Triclinic Hg2I4BrCl from first principles

Hg2I4BrCl was modelled from HgI2Cl (P1) by replacing 50% of the Cl by Br in an ordered pattern.

Structure relaxed by HSE06+D3 in the program VASP. Relaxed separately: r2SCAN+D3(BJ) (our DFT code) and the machine-learned potential PET-MAD-S 1.6+D3(BJ).

Computing times, on virtual CPUs of a shared AMD EPYC server
Method | k-points | One run
HSE06+D3 (VASP) | 2×2×2 | not given
r2SCAN+D3(BJ) (our DFT code) | 4×4×4 | 2.4 min on 1 CPU
r2SCAN (VASP) | 4×4×4 | not given
SCAN+rVV10 (VASP) | 4×4×4 | not given
HSEsol (VASP) | 2×2×2 | not given
PET-MAD-S 1.6+D3(BJ) | n/a | under 1 s on 1 CPU
One run is the wall time to compute the 8-atom cell from scratch, at fixed geometry with those k-points, plus any analysis of its bands, orbitals and charges, which differs between methods. Semilocal runs correct the energies, forces and stresses of HSE06+D3 (VASP) for a coarse k-mesh, and a single run's time leaves them out.

Spin-orbit coupling is left out of the properties listed below, though the crystal holds Hg and I. The formation energy's elemental references include the Br2 molecule and the I2 molecule. HSE06+D3 (VASP): In tests on layered crystals, this functional mostly had a layer's own lattice within 1%, but put the layers 2 to 3% too far apart. The HSE06+D3 k-mesh is coarse, which can put its gap about 0.1 eV off.

Property | HSE06+D3 | r2SCAN+D3(BJ) | PET-MAD-S 1.6+D3(BJ)
Band gap (eV) | 2.89 | 2.04 | n/a
Formation energy (eV/atom) | n/a | −0.587 | −0.588
Volume per atom (Å³) | 41.26 | 37.65 | 37.24
Bulk modulus (GPa) | n/a | n/a | 10

In HSE06+D3 the gap is indirect. Local-orbital LDA in the program SIESTA has no result, as it relaxes the crystal to another structure.

At 0 K, HSE06+D3 finds no imaginary vibration at the zone centre.

data_Hg2I4BrCl
_symmetry_space_group_name_H-M 'P1'
_symmetry_Int_Tables_number 1
_cell_length_a 7.101
_cell_length_b 7.3
_cell_length_c 7.825
_cell_angle_alpha 63.08
_cell_angle_beta 72.99
_cell_angle_gamma 67.22
loop_
_atom_site_label
_atom_site_fract_x
_atom_site_fract_y
_atom_site_fract_z
Br1 0.0431 0.6104 0.1521
Cl1 0.4457 0.0419 0.9557
I1 0.337 0.8152 0.5631
I2 0.5011 0.3392 0.3039
I3 0.9033 0.4061 0.7568
I4 0.8732 0.0775 0.4186
Hg1 0.0012 0.9942 0.9645
Hg2 0.3577 0.4114 0.766